Monoclinic NiMo from first principles

This crystal was built from NiFe (P2/m; itself made from Fe by substitution) by replacing Fe by Mo.

How was it computed?
We optimised the atoms and lattice with plane-wave PBE in GPAW, keeping the symmetry. For comparison we relaxed it with the machine-learned potential SevenNet-l3i5 and PBEsol (VASP).

Computing times, on virtual CPUs of a shared server
Method | k-points | One run
PBE (GPAW) | 8×14×4 | 3.4 min on 8 CPUs
PBEsol (VASP) | 8×14×4 | not given
SevenNet-l3i5 | n/a | under 1 s on 1 CPU
One run is the wall time to compute the 8-atom cell from scratch, at fixed geometry with those k-points, plus any analysis of its bands, orbitals and charges, which differs between methods.

A machine-learned potential finds that this structure, once disturbed, distorts and gains at least 86 meV per atom. The density of states is a broadened average over interpolated bands, and can be 20% or more from the value at the Fermi level itself. The properties listed below are for a state with no moment on Ni.

Where are the atoms?
The crystal is monoclinic (P2/m). Its primitive cell in fractional coordinates:
a, b, c = 4.699, 2.604, 8.782 Å; α, β, γ = 90°, 97.83°, 90°
Mo 0 0 0
Mo 0.2791 0.5 0.2578
Mo 0 0.5 0.5
Mo 0.7209 0.5 0.7422
Ni 0.5 0.5 0
Ni 0.7554 0 0.2479
Ni 0.5 0 0.5
Ni 0.2446 0 0.7521

What does the calculation predict?
Property | PBE | SevenNet-l3i5 | PBEsol
Formation energy (eV/atom) | 0.054 | 0.015 | 0.053
Volume per atom (Å³) | 13.31 | 13.30 | 12.86
Bulk modulus (GPa) | n/a | 238 | n/a
Density of states at E_F (states/eV per atom) | 0.90 | n/a | 0.85
Highest phonon at Γ (cm⁻¹) | n/a | 267 | n/a

It has no band gap in PBE, and the states at the Fermi level are mainly Ni d and Mo d. The force field EAM has no result, as it relaxes the crystal to another structure.

What is known of its stability?
At 0 K, local-orbital WC in the program SIESTA finds a vibration that is very soft or unstable. In PBE it is unstable against its elements.